Relaxed structures: Ba2Ir3O9

In Ba2Ir3O9, one O atom in 18 (site 2 of 2) was replaced by H, B or P. All runs used one cell of 28 atoms, in which the atoms and the lattice relaxed.

H substituting for O (site 2 of 2) in Ba2Ir3O9 (I23), 1 in 18, relaxed in r2SCAN:
28
Lattice="-4.6026 4.5867 4.6828 4.6472 -4.6294 4.7694 4.7232 4.7479 -4.7254" pbc="T T T"
Ba 6.484 2.986 -2.877
Ba 2.984 6.456 -2.94
O 4.505 2.011 -1.456
O 2.788 6.185 -0.2
O 0.115 3.288 -0.052
O 3.334 0.092 0.018
O 6.016 0.094 0.01
Ir 4.666 3.354 -0.008
Ir 1.602 4.632 -0.04
O 0.061 5.893 0.012
H 2.885 3.412 0.09
Ir 4.686 0.076 1.488
O 4.786 2.015 1.461
O -1.391 4.47 1.906
O 1.576 4.729 1.915
O 6.199 -0.125 2.768
O 3.226 0.187 2.817
Ba 3.029 2.956 3.112
Ir 0.076 4.66 3.219
O 0.04 0.008 3.29
O 0.2 2.726 3.263
O 1.936 -1.51 4.588
Ir 3.239 -0.038 4.741
Ir 0.029 1.411 4.71
O 1.977 1.473 4.932
O -0.015 0.017 6.136
O -0.099 2.731 6.159
Ba 1.771 1.727 7.659

H substituting for O (site 2 of 2) in Ba2Ir3O9 (I23), 1 in 18, relaxed in PBEsol:
28
Lattice="-4.5732 4.5428 4.6502 4.6218 -4.5888 4.7439 4.7115 4.7247 -4.6961" pbc="T T T"
Ba 2.969 6.429 -2.908
Ba 6.48 2.964 -2.838
O 4.484 2.025 -1.453
O 2.784 6.155 -0.205
O 0.129 3.255 -0.057
O 3.312 0.11 0.019
O 6.009 0.108 0.01
Ir 4.643 3.361 -0.008
Ir 1.614 4.595 -0.043
O 0.074 5.846 0.007
H 2.866 3.357 0.105
Ir 4.67 0.089 1.474
O 4.773 2.028 1.458
O -1.376 4.433 1.9
O 1.587 4.699 1.906
O 6.183 -0.111 2.744
O 3.212 0.189 2.792
Ba 3.007 2.922 3.086
O 0.039 0.008 3.238
O 0.212 2.695 3.236
Ir 0.089 4.63 3.201
O 1.928 -1.502 4.56
Ir 3.229 -0.039 4.713
Ir 0.031 1.387 4.679
O 1.977 1.466 4.909
O -0.018 0.021 6.126
O -0.093 2.701 6.125
Ba 1.779 1.729 7.602

B substituting for O (site 2 of 2) in Ba2Ir3O9 (I23), 1 in 18, relaxed in r2SCAN:
28
Lattice="-4.8149 4.6507 4.6897 4.8545 -4.6948 4.7739 4.825 4.7053 -4.734" pbc="T T T"
Ba 6.676 2.904 -2.885
O 4.729 1.881 -1.44
O 2.828 6.133 -0.186
O 3.485 0.024 0.024
Ir 4.853 3.195 0.025
Ir 1.505 4.623 -0.039
B 3.011 3.554 0.053
Ir 4.821 -0.016 1.501
O 5.011 1.908 1.519
Ba 7.809 1.744 1.839
O -1.484 4.518 1.907
O 1.5 4.732 1.944
O 6.337 -0.199 2.755
O 3.353 0.179 2.813
Ba 3.1 2.936 3.104
Ir 0.002 4.624 3.227
O 0.083 -0.039 3.328
O 0.103 2.702 3.263
O 2.144 -1.508 4.586
O 4.848 -1.306 4.709
Ir 3.36 -0.007 4.74
Ir 0.006 1.387 4.708
O 1.329 4.625 4.705
O 4.701 1.431 4.823
O 1.975 1.447 4.894
O 0.053 -0.004 6.154
O -0.147 2.708 6.151
Ba 1.823 1.689 7.539

B substituting for O (site 2 of 2) in Ba2Ir3O9 (I23), 1 in 18, relaxed in PBEsol:
28
Lattice="-4.8052 4.6204 4.6703 4.8334 -4.662 4.7404 4.8153 4.6723 -4.7122" pbc="T T T"
Ba 6.666 2.868 -2.864
O 4.716 1.882 -1.446
O 2.816 6.098 -0.184
O 3.465 0.031 0.018
Ir 4.847 3.181 0.021
Ir 1.491 4.594 -0.036
B 2.999 3.525 0.057
Ir 4.802 -0.017 1.484
O 5 1.906 1.515
Ba 7.76 1.746 1.839
O -1.483 4.492 1.904
O 1.493 4.7 1.941
O 6.313 -0.198 2.731
O 3.336 0.173 2.783
Ba 3.078 2.897 3.056
O 0.092 2.67 3.242
Ir -0.004 4.592 3.214
O 0.078 -0.043 3.288
O 2.131 -1.506 4.553
O 4.818 -1.301 4.679
Ir 3.342 -0.003 4.709
Ir 0 1.364 4.683
O 1.327 4.592 4.682
O 4.686 1.437 4.783
O 1.969 1.445 4.862
O 0.059 -0.005 6.142
O -0.156 2.677 6.124
Ba 1.836 1.708 7.479

P substituting for O (site 2 of 2) in Ba2Ir3O9 (I23), 1 in 18, relaxed in r2SCAN:
28
Lattice="-4.4045 4.4939 4.5651 4.6515 -4.7991 5.1234 4.5794 4.9777 -4.8676" pbc="T T T"
O 4.453 2.019 -1.435
O 4.668 4.796 -1.381
Ir 1.642 4.777 -0.405
O 2.76 6.391 -0.438
O 0.112 5.983 -0.082
O 3.329 0.181 0.094
Ir 4.449 3.401 0.063
P 2.334 3.1 0.864
Ir 4.648 0.134 1.592
O 4.826 2.089 1.62
O 1.809 4.466 1.732
O -1.291 4.387 1.776
Ba 1.814 -1.821 2.11
O 6.228 -0.051 2.779
O 3.231 0.237 3
O 0.331 2.632 3.227
Ir 0.189 4.557 3.159
Ba 3.411 2.938 3.653
O 1.512 4.619 4.63
O 4.762 -1.435 4.707
Ir 0.122 1.371 4.724
O 1.988 -1.634 4.787
Ir 3.284 -0.15 4.923
O 2.04 1.375 5.077
O 0.032 2.716 6.145
O 0.005 0.018 6.163
Ba 3.056 -3.031 6.746
Ba 1.899 1.571 7.653

P substituting for O (site 2 of 2) in Ba2Ir3O9 (I23), 1 in 18, relaxed in PBEsol:
28
Lattice="-4.3647 4.4545 4.5422 4.6063 -4.7589 5.0965 4.5641 4.9613 -4.8449" pbc="T T T"
O 4.434 2.034 -1.448
O 4.657 4.783 -1.393
Ir 1.657 4.739 -0.388
O 2.749 6.362 -0.432
O 0.124 5.952 -0.091
Ir 4.425 3.398 0.048
O 3.308 0.215 0.088
P 2.328 3.032 0.86
Ir 4.619 0.151 1.584
O 4.8 2.104 1.609
O 1.791 4.441 1.725
O -1.276 4.358 1.771
Ba 1.807 -1.802 2.109
O 6.194 -0.044 2.766
O 3.199 0.247 2.979
Ir 0.206 4.534 3.129
O 0.335 2.612 3.2
Ba 3.374 2.913 3.62
O 1.522 4.596 4.604
O 4.744 -1.426 4.695
Ir 0.121 1.363 4.698
O 1.97 -1.629 4.764
Ir 3.261 -0.143 4.9
O 2.033 1.38 5.06
O 0.001 0.015 6.132
O 0.032 2.696 6.123
Ba 3.002 -2.999 6.738
Ba 1.904 1.593 7.604
